Computed properties of SrMgPt4Sn2 (R-3m)

SrMgPt4Sn2 was modelled from SrMgPd4Sn2 (R-3m) by replacing Pd by Pt.

Method
Structure relaxed by r2SCAN in the program VASP. Relaxed separately: PBEsol (GPAW) and the machine-learned potential SevenNet-l3i5.

Computing times, on virtual CPUs of a shared Intel Xeon server
Method | k-points | One run
r2SCAN (VASP) | 9×9×9 | not given
r2SCAN (GPAW) | 9×9×9 | 24 min on 8 CPUs
PBEsol (GPAW) | 9×9×9 | 6.5 min on 8 CPUs
rSCAN (VASP) | 9×9×9 | not given
OFR2 (VASP) | 9×9×9 | not given
SevenNet-l3i5 | n/a | under 1 s on 1 CPU
One run is the wall time to compute the 8-atom cell from scratch, at fixed geometry with those k-points, plus any analysis of its bands, orbitals and charges, which differs between methods.

The density of states is a broadened average over interpolated bands, and can be 20% or more from the value at the Fermi level itself.

Properties
Formation energy (eV/atom): r2SCAN gives −0.741, PBEsol gives −0.670, SevenNet-l3i5 gives −0.699
Volume per atom (Å³): r2SCAN gives 20.19, PBEsol gives 19.78, SevenNet-l3i5 gives 20.85
Density of states at E_F (states/eV per atom): r2SCAN gives 0.33, PBEsol gives 0.35

It has no band gap in r2SCAN.

Stability
At 0 K, SevenNet-l3i5 finds almost no stiffness against one strain.

Structure
Trigonal, R-3m (No. 166, hexagonal axes), with a = 4.508 Å, c = 27.532 Å
Mg 3b (0, 0, 1/2)
Sr 3a (0, 0, 0)
Pt 6c (0, 0, 0.1378), 6c (0, 0, 0.4071)
Sn 6c (0, 0, 0.2404)